Crystal record: CaCo2Zn9 (P6/mmm)

The starting structure is that of CaCo2Al9 (P6/mmm), with Al replaced by Zn.

Method
Structure relaxed by PBEsol in the program VASP.

Computing times, on virtual CPUs of a shared server
Method | k-points | One run
PBEsol (VASP) | 5×5×12 | 3.3 min on 2 CPUs
One run is the wall time to compute the 12-atom cell from scratch, at fixed geometry with those k-points, plus any analysis of its bands, orbitals and charges, which differs between methods.

The density of states is a broadened average over interpolated bands, and can be 20% or more from the value at the Fermi level itself. The properties listed below are for a state with no moment on Co. A review of the runs doubts the density of states, as the average over energy may be far from the value at the Fermi level itself, and can even change the other way.

Structure
data_CaCo2Zn9
_symmetry_space_group_name_H-M 'P6/mmm'
_symmetry_Int_Tables_number 191
_cell_length_a 8.334
_cell_length_b 8.334
_cell_length_c 2.912
_cell_angle_alpha 90
_cell_angle_beta 90
_cell_angle_gamma 120
loop_
_atom_site_label
_atom_site_fract_x
_atom_site_fract_y
_atom_site_fract_z
Ca1 0 0 0
Co1 0.3333 0.6667 0
Zn1 0 0.5 0
Zn2 0.191 0.3819 0.5

Properties
Formation energy (eV/atom): PBEsol gives −0.045
Volume per atom (Å³): PBEsol gives 14.59
Density of states within 0.4 eV of E_F (states/eV per atom): PBEsol gives 0.54

It has no band gap in PBEsol, and the states at the Fermi level are mainly Co d and Zn p. The machine-learned potential SevenNet-l3i5 has no result, as it relaxes the parent to another structure.